Monoclinic CdHgW2O8 from first principles

This crystal was modelled from CdZnW2O8 (P2; itself made from ZnWO4 by substitution) by replacing Zn by Hg.

Method
We optimised the atoms and lattice with plane-wave PBEsol in Quantum ESPRESSO, keeping the symmetry. We then ran the hybrid PBE0@PBE (GPAW) and r2SCAN (VASP) on the result. For comparison we relaxed it with the machine-learned potential PET-OMAD-S.

Computing times, on virtual CPUs of a shared server
Method | k-points | One run
PBEsol (Quantum ESPRESSO) | 6×5×6 | 3.8 min on 8 CPUs
r2SCAN (VASP) | 6×5×6 | not given
PBE0@PBE (GPAW) | 4×3×3 | not given
PET-OMAD-S | n/a | under 1 s on 1 CPU
One run is the wall time to compute the 12-atom cell from scratch, at fixed geometry with those k-points, plus any analysis of its bands, orbitals and charges, which differs between methods.

The PBE0@PBE k-mesh misses a band edge, which was reached by a step of 0.16 eV along the PBEsol bands. Spin-orbit coupling is left out of the properties listed below, though the crystal holds Hg and W. In PBEsol, the valence edge lies off the points of symmetry and was only roughly located, which at times puts the hole mass 10% or more off.

Properties
Band gap (eV): PBEsol gives 2.25, PBE0@PBE gives 4.69, r2SCAN gives 2.60
Formation energy (eV/atom): PBEsol gives −1.732
Volume per atom (Å³): PBEsol gives 12.77, PET-OMAD-S gives 12.77
Bulk modulus (GPa): PET-OMAD-S gives 119
Harmonic-mean hole mass (m_e): PBEsol gives 1.07

In PBEsol the gap is indirect; the valence edge is mainly O p.

Stability
At 0 K, PET-OMAD-S finds no imaginary vibration in a supercell of 48 atoms.

Structure
data_CdHgW2O8
_symmetry_space_group_name_H-M 'P2'
_symmetry_Int_Tables_number 3
_cell_length_a 5.084
_cell_length_b 5.922
_cell_length_c 5.091
_cell_angle_alpha 90
_cell_angle_beta 91.36
_cell_angle_gamma 90
loop_
_atom_site_label
_atom_site_fract_x
_atom_site_fract_y
_atom_site_fract_z
O1 0.1978 0.9047 0.2004
O2 0.697 0.0944 0.196
O3 0.6387 0.6339 0.2415
O4 0.1278 0.3713 0.2416
Hg1 0.5 0.3005 0.5
Cd1 0 0.6919 0.5
W1 0.5 0.8234 0
W2 0 0.1756 0

Cd has 6 O at 2.24 to 2.41 Å; Hg has 6 O at 2.23 to 2.48 Å; W has 6 O at 1.80 to 2.14 Å.